Relaxed structures: MoN

In MoN, every Mo atom was replaced by Cr, Nb, Ta or W. Each began in the structure of MoN, and the atoms and the lattice relaxed within its symmetry.

MoN (P-6m2), relaxed in TPSS (VASP):
{"group": "P-6m2", "cell": {"a": 2.866, "c": 2.865}, "sites": [["Mo", "1a", 0, 0, 0], ["N", "1f", "2/3", "1/3", 0.5]]}

CrN (P-6m2), relaxed in TPSS (VASP):
{"group": "P-6m2", "cell": {"a": 2.672, "c": 2.597}, "sites": [["Cr", "1a", 0, 0, 0], ["N", "1f", "2/3", "1/3", 0.5]]}

CrN (P-6m2), held on the lattice of MoN, spin-polarized, relaxed in PBEsol (VASP):
{"group": "P-6m2", "cell": {"a": 2.846, "c": 2.827}, "sites": [["Cr", "1a", 0, 0, 0], ["N", "1f", "2/3", "1/3", 0.5]]}

CrN (P-6m2), held on the lattice of MoN, spin-polarized, relaxed in PBE (GPAW):
{"group": "P-6m2", "cell": {"a": 2.869, "c": 2.847}, "sites": [["Cr", "1a", 0, 0, 0], ["N", "1f", "2/3", "1/3", 0.5]]}

CrN (P-6m2), held on the lattice of MoN, spin-polarized, relaxed in TPSS (VASP) (doubtful):
{"group": "P-6m2", "cell": {"a": 2.866, "c": 2.865}, "sites": [["Cr", "1a", 0, 0, 0], ["N", "1f", "2/3", "1/3", 0.5]]}
